Relaxed structures: CrRh6Ga

One point defect at a time was put into CrRh6Ga: Ga vacancy; Cr-on-Ga antisite. The perfect cell has 32 atoms. Its lattice was held, and the atoms relaxed.

A neutral Ga vacancy in CrRh6Ga (P4/mmm), 32-atom cell, spin-polarized, relaxed in r2SCAN:
{"group": "I4/mmm", "cell": {"a": 7.572, "c": 15.182}, "sites": [["Cr", "4d", 0, 0.5, 0.25], ["Cr", "4e", 0, 0, 0.2493], ["Ga", "2b", 0, 0, 0.5], ["Ga", "4c", 0, 0.5, 0], ["Rh", "8f", 0.25, 0.25, 0.25], ["Rh", "8h", 0.2484, 0.2484, 0], ["Rh", "16n", 0, 0.2478, 0.1265], ["Rh", "16n", 0, 0.2508, 0.3727]]}

A neutral Ga vacancy in CrRh6Ga (P4/mmm), 32-atom cell, spin-polarized, relaxed in PBEsol:
{"group": "I4/mmm", "cell": {"a": 7.511, "c": 15.074}, "sites": [["Cr", "4d", 0, 0.5, 0.25], ["Cr", "4e", 0, 0, 0.2482], ["Ga", "2b", 0, 0, 0.5], ["Ga", "4c", 0, 0.5, 0], ["Rh", "8f", 0.25, 0.25, 0.25], ["Rh", "8h", 0.249, 0.249, 0], ["Rh", "16n", 0, 0.2478, 0.128], ["Rh", "16n", 0, 0.2509, 0.3709]]}

A neutral Cr-on-Ga antisite in CrRh6Ga (P4/mmm), 32-atom cell, spin-polarized, relaxed in r2SCAN:
{"group": "I4/mmm", "cell": {"a": 7.572, "c": 15.182}, "sites": [["Cr", "2a", 0, 0, 0], ["Cr", "4d", 0, 0.5, 0.25], ["Cr", "4e", 0, 0, 0.2503], ["Ga", "2b", 0, 0, 0.5], ["Ga", "4c", 0, 0.5, 0], ["Rh", "8f", 0.25, 0.25, 0.25], ["Rh", "8h", 0.2477, 0.2477, 0], ["Rh", "16n", 0, 0.2486, 0.1271], ["Rh", "16n", 0, 0.25, 0.373]]}

A neutral Cr-on-Ga antisite in CrRh6Ga (P4/mmm), 32-atom cell, spin-polarized, relaxed in PBEsol:
{"group": "I4/mmm", "cell": {"a": 7.511, "c": 15.074}, "sites": [["Cr", "2a", 0, 0, 0], ["Cr", "4d", 0, 0.5, 0.25], ["Cr", "4e", 0, 0, 0.2517], ["Ga", "2b", 0, 0, 0.5], ["Ga", "4c", 0, 0.5, 0], ["Rh", "8f", 0.25, 0.25, 0.25], ["Rh", "8h", 0.2452, 0.2452, 0], ["Rh", "16n", 0, 0.2456, 0.1273], ["Rh", "16n", 0, 0.2511, 0.3708]]}
